Ti5MoN6 (I4/mmm)

This crystal was modelled from MoN (P63/mmc) by relaxing it anew from a structure of space group Pm-3m, then replacing 83.3% of the Mo by Ti in an ordered pattern.

We optimised the atoms and lattice with plane-wave r2SCAN in VASP, keeping the symmetry. We then ran LDA (VASP) on the result. For comparison we relaxed it with the machine-learned potential MACE-MPA-0.

Computing times, on virtual CPUs of a shared Intel Xeon server
Method | k-points | One run
r2SCAN (VASP) | 7×7×7 | 6.2 min on 2 CPUs
LDA (VASP) | 7×7×7 | 5.1 min on 1 CPU
TM (VASP) | 7×7×7 | 5.9 min on 2 CPUs
MACE-MPA-0 | n/a | under 1 s on 1 CPU
One run is the wall time to compute the 12-atom cell from scratch, at fixed geometry with those k-points, plus any analysis of its bands, orbitals and charges, which differs between methods.

The density of states is a broadened average over interpolated bands, and can be 20% or more from the value at the Fermi level itself.

Tetragonal, I4/mmm (No. 139), with a = 5.768 Å, c = 8.353 Å
N 8h (0.249, 0.249, 0), 4d (0, 1/2, 1/4)
Ti 8f (1/4, 1/4, 1/4), 2a (0, 0, 0)
Mo 2b (0, 0, 1/2)

Property | Method and value
Formation energy (eV/atom) | r2SCAN gives −0.815, MACE-MPA-0 gives −0.813
Volume per atom (Å³) | r2SCAN gives 11.58, MACE-MPA-0 gives 11.72
Bulk modulus (GPa) | MACE-MPA-0 gives 218
Density of states within 0.4 eV of E_F (states/eV per atom) | r2SCAN gives 0.73, LDA gives 0.79

It has no band gap in r2SCAN, and the states at the Fermi level are mainly Ti d and N p.

At 0 K, MACE-MPA-0 finds it unstable, with imaginary vibration at the zone centre (down to 101i cm⁻¹). Its r2SCAN energy of mixing from MoN and TiN in the Pm-3m structure is −17 meV/atom.